Relaxed structures: Ca8PtIn2

Films of Ca8PtIn2 with (001) faces were cut to different thicknesses. Each has the bulk's composition, and bare surfaces. Indices refer to the conventional cell of the ordered crystal (C2/m). The in-plane lattice was held at the bulk's, and all atoms relaxed.

Ca8PtIn2 (C2/m), relaxed in PBEsol:
{"group": "C2/m", "cell": {"a": 18.447, "b": 5.376, "c": 7.123, "beta": 108.81}, "sites": [["Ca", "4i", 0.0207, 0.5, 0.7911], ["Ca", "4i", 0.0953, 0, 0.4199], ["Ca", "4i", 0.1496, 0, 0.9496], ["Ca", "4i", 0.207, 0.5, 0.2867], ["In", "4i", 0.1806, 0.5, 0.7073], ["Pt", "2a", 0, 0, 0]]}

The (001) surface of Ca8PtIn2 (C2/m), 6.7 Å film, relaxed in r2SCAN:
11
Lattice="9.7401 0.0128 0 -1.519 5.2105 0 0 0 18.6584" pbc="T T F"
Ca 3.428 0.999 6.745
In 6.989 2.037 7.797
Ca 4.529 4.147 7.838
Ca 0.732 3.04 7.866
Ca 7.838 5.112 8.478
Pt 2.236 0.652 9.329
Ca 4.856 1.416 10.18
Ca 8.165 2.38 10.821
Ca 2.222 3.474 10.792
In 5.705 4.49 10.861
Ca 1.044 0.304 11.913

The (001) surface of Ca8PtIn2 (C2/m), 6.7 Å film, relaxed in PBEsol:
11
Lattice="9.6073 0.0008 0 -1.5046 5.1613 0 0 0 18.6584" pbc="T T F"
Ca 3.427 0.999 6.783
In 6.84 1.994 7.81
Ca 0.739 3.015 7.859
Ca 4.4 4.083 7.954
Ca 7.72 5.051 8.416
Pt 2.205 0.643 9.329
Ca 4.792 1.397 10.242
Ca 8.113 2.365 10.705
Ca 2.167 3.432 10.799
In 5.673 4.454 10.849
Ca 0.983 0.287 11.876

The (001) surface of Ca8PtIn2 (C2/m), 13.5 Å film, relaxed in r2SCAN:
22
Lattice="9.7401 0.0128 0 -1.519 5.2105 0 0 0 25.3995" pbc="T T F"
Ca 3.175 0.926 6.65
Ca 4.933 4.265 6.828
In 7.162 2.088 7.477
Ca 0.498 2.972 7.883
Ca 7.575 5.035 8.896
Pt 2.17 0.633 9.267
Ca 4.993 1.456 9.627
Ca 2.312 3.501 10.628
Ca 8.071 2.353 11.249
In 5.341 4.384 11.362
Ca 1.465 0.427 12.114
Ca 5.243 1.529 13.285
In -0.151 2.783 14.037
Ca 6.859 4.826 14.15
Ca 2.877 3.665 14.771
Ca 1.716 0.5 15.773
Pt 4.538 1.323 16.132
Ca 7.355 2.144 16.504
Ca 4.691 4.194 17.517
In 7.768 5.091 17.923
Ca 0.256 2.901 18.571
Ca 3.534 1.03 18.75

The (001) surface of Ca8PtIn2 (C2/m), 13.5 Å film, relaxed in PBEsol:
22
Lattice="9.6073 0.0008 0 -1.5046 5.1613 0 0 0 25.3995" pbc="T T F"
Ca 3.108 0.906 6.669
Ca 4.696 4.169 7.277
In 7.091 2.067 7.6
Ca 0.587 2.971 7.99
Ca 7.553 5.002 8.915
Pt 2.182 0.636 9.315
Ca 4.909 1.431 9.711
Ca 2.297 3.47 10.749
Ca 8.001 2.333 11.234
In 5.324 4.352 11.314
Ca 1.406 0.41 12.126
Ca 5.209 1.518 13.273
In -0.214 2.738 14.086
Ca 6.716 4.758 14.166
Ca 2.813 3.62 14.651
Ca 1.706 0.497 15.688
Pt 4.433 1.292 16.085
Ca 7.164 2.089 16.485
Ca 4.523 4.118 17.409
In 7.626 5.023 17.799
Ca 0.414 2.921 18.123
Ca 3.507 1.022 18.73

The (001) surface of Ca8PtIn2 (C2/m), 20.2 Å film, relaxed in r2SCAN:
33
Lattice="9.7401 0.0128 0 -1.519 5.2105 0 0 0 32.1407" pbc="T T F"
Ca 3.142 0.916 6.634
Ca 4.892 4.253 6.805
In 7.13 2.079 7.429
Ca 0.47 2.964 7.864
Ca 7.548 5.027 8.861
Pt 2.146 0.626 9.246
Ca 4.981 1.452 9.594
Ca 2.301 3.498 10.588
Ca 8.079 2.355 11.246
In 5.346 4.385 11.319
Ca 1.428 0.416 12.081
Ca 5.212 1.519 13.215
In -0.171 2.777 14.073
Ca 6.818 4.814 14.129
Ca 2.871 3.664 14.651
Ca 1.687 0.492 15.73
Pt 4.472 1.304 16.07
Ca 7.257 2.116 16.411
Ca 4.554 4.154 17.49
Ca 0.608 3.004 18.012
In 7.597 5.041 18.068
Ca 3.733 1.088 18.925
Ca 7.517 2.191 20.06
In 2.08 3.433 20.822
Ca 0.866 0.252 20.895
Ca 5.124 4.321 21.553
Ca 3.964 1.156 22.547
Pt 6.799 1.982 22.895
Ca -0.122 2.791 23.28
Ca 6.956 4.854 24.277
In 1.815 0.529 24.712
Ca 2.534 3.565 25.336
Ca 5.803 1.692 25.507

The (001) surface of Ca8PtIn2 (C2/m), 20.2 Å film, relaxed in PBEsol:
33
Lattice="9.6073 0.0008 0 -1.5046 5.1613 0 0 0 32.1407" pbc="T T F"
Ca 3.05 0.889 6.68
Ca 4.634 4.151 7.317
In 7.051 2.056 7.602
Ca 0.568 2.966 8.037
Ca 7.524 4.993 8.904
Pt 2.144 0.625 9.335
Ca 4.867 1.419 9.713
Ca 2.266 3.461 10.809
Ca 7.974 2.325 11.237
In 5.308 4.348 11.278
Ca 1.355 0.395 12.141
Ca 5.141 1.499 13.256
In -0.197 2.743 14.066
Ca 6.663 4.742 14.132
Ca 2.807 3.618 14.691
Ca 1.632 0.476 15.731
Pt 4.41 1.286 16.07
Ca 7.188 2.095 16.41
Ca 4.508 4.114 17.45
Ca 0.652 2.99 18.008
In 7.512 4.99 18.074
Ca 3.679 1.072 18.885
Ca 7.465 2.176 20
Ca 0.846 0.247 20.903
In 2.007 3.385 20.863
Ca 5.049 4.272 21.332
Ca 3.953 1.152 22.427
Pt 6.675 1.946 22.805
Ca -0.209 2.739 23.237
Ca 6.747 4.767 24.104
In 1.768 0.515 24.538
Ca 2.681 3.581 24.824
Ca 5.77 1.682 25.46
